Relaxed structures: Zr5Fe4Co

Films of Zr5Fe4Co were cut with (110) or (101) faces. Each has the bulk's composition, and bare surfaces. Indices refer to the conventional cell of the ordered crystal (P4/mmm). On the cubic axes of the simpler crystal in which Fe and Co aren't told apart, (110) is of the type {110} and (101) is of the type {510}. The in-plane lattice was held at the bulk's, and all atoms relaxed.

Zr5Fe4Co (P4/mmm), spin-polarized, relaxed in PBEsol:
{"group": "P4/mmm", "cell": {"a": 3.13, "c": 15.648}, "sites": [["Co", "1d", 0.5, 0.5, 0.5], ["Fe", "2h", 0.5, 0.5, 0.1], ["Fe", "2h", 0.5, 0.5, 0.301], ["Zr", "1a", 0, 0, 0], ["Zr", "2g", 0, 0, 0.2002], ["Zr", "2g", 0, 0, 0.3995]]}

The (110) surface of Zr5Fe4Co (P4/mmm), 8.9 Å film, spin-polarized, relaxed in PBEsol:
40
Lattice="15.648 0 0 0 4.4264 0 0 0 19.6395" pbc="T T F"
Zr 6.233 2.213 6.445
Zr 9.415 2.213 6.445
Zr 0 2.213 6.471
Zr 3.135 2.213 6.467
Zr 12.513 2.213 6.467
Fe 1.538 0 6.706
Fe 4.698 0 6.745
Co 7.824 0 6.737
Fe 10.95 0 6.745
Fe 14.11 0 6.706
Co 7.824 2.213 8.609
Zr 0 0 8.721
Zr 3.141 0 8.713
Zr 6.256 0 8.707
Zr 9.392 0 8.707
Zr 12.507 0 8.713
Fe 1.574 2.213 8.659
Fe 4.729 2.213 8.651
Fe 10.919 2.213 8.651
Fe 14.074 2.213 8.659
Zr 0 2.213 10.919
Zr 3.141 2.213 10.926
Zr 6.256 2.213 10.933
Zr 9.392 2.213 10.933
Zr 12.507 2.213 10.926
Fe 1.574 0 10.981
Fe 4.729 0 10.989
Co 7.824 0 11.031
Fe 10.919 0 10.989
Fe 14.074 0 10.981
Fe 1.538 2.213 12.933
Fe 4.698 2.213 12.894
Co 7.824 2.213 12.903
Fe 10.95 2.213 12.894
Fe 14.11 2.213 12.933
Zr 0 0 13.168
Zr 3.135 0 13.172
Zr 6.233 0 13.195
Zr 9.415 0 13.195
Zr 12.513 0 13.172

The (110) surface of Zr5Fe4Co (P4/mmm), 8.9 Å film, spin-polarized, relaxed in r2SCAN (doubtful):
40
Lattice="16.0653 0 0 0 4.5312 0 0 0 19.6395" pbc="T T F"
Zr 0 2.266 6.362
Zr 3.226 2.266 6.371
Zr 6.436 2.266 6.387
Zr 9.629 2.266 6.387
Zr 12.839 2.266 6.371
Fe 4.805 0 6.515
Fe 11.26 0 6.515
Fe 1.608 0 6.56
Fe 14.457 0 6.56
Co 8.033 0 6.68
Fe 1.617 2.266 8.605
Fe 4.856 2.266 8.594
Co 8.033 2.266 8.615
Fe 11.209 2.266 8.594
Fe 14.448 2.266 8.605
Zr 0 0 8.695
Zr 3.244 0 8.698
Zr 6.432 0 8.701
Zr 9.634 0 8.701
Zr 12.821 0 8.698
Zr 0 2.266 10.944
Zr 3.244 2.266 10.941
Zr 6.432 2.266 10.938
Zr 9.634 2.266 10.938
Zr 12.821 2.266 10.941
Fe 1.617 0 11.034
Fe 4.856 0 11.045
Co 8.033 0 11.024
Fe 11.209 0 11.045
Fe 14.448 0 11.034
Co 8.033 2.266 12.959
Fe 1.608 2.266 13.08
Fe 4.805 2.266 13.124
Fe 11.26 2.266 13.124
Fe 14.457 2.266 13.08
Zr 0 0 13.277
Zr 3.226 0 13.268
Zr 6.436 0 13.252
Zr 9.629 0 13.252
Zr 12.839 0 13.268

The (101) surface of Zr5Fe4Co (P4/mmm), 9.2 Å film, spin-polarized, relaxed in PBEsol:
30
Lattice="15.958 0 0 0 3.1299 0 0 0 21.5933" pbc="T T F"
Fe 1.384 1.565 6.591
Zr 8.964 0 6.732
Fe 3.954 1.565 6.993
Zr 12.147 0 7.202
Zr 15.342 0 7.646
Co 7.636 1.565 8.06
Fe 10.435 1.565 8.346
Zr 2.418 0 8.365
Zr 5.589 0 8.592
Fe 13.45 1.565 8.843
Fe 0.504 1.565 9.521
Zr 8.609 0 9.85
Fe 3.705 1.565 10.061
Zr 11.688 0 10.211
Zr 14.73 0 10.797
Co 6.751 1.565 10.797
Zr 1.814 0 11.383
Fe 9.798 1.565 11.532
Zr 4.893 0 11.744
Fe 12.999 1.565 12.072
Fe 0.052 1.565 12.751
Zr 7.913 0 13.001
Zr 11.085 0 13.229
Fe 3.067 1.565 13.247
Co 5.867 1.565 13.533
Zr 14.119 0 13.948
Zr 1.355 0 14.392
Fe 9.548 1.565 14.6
Zr 4.538 0 14.861
Fe 12.118 1.565 15.002
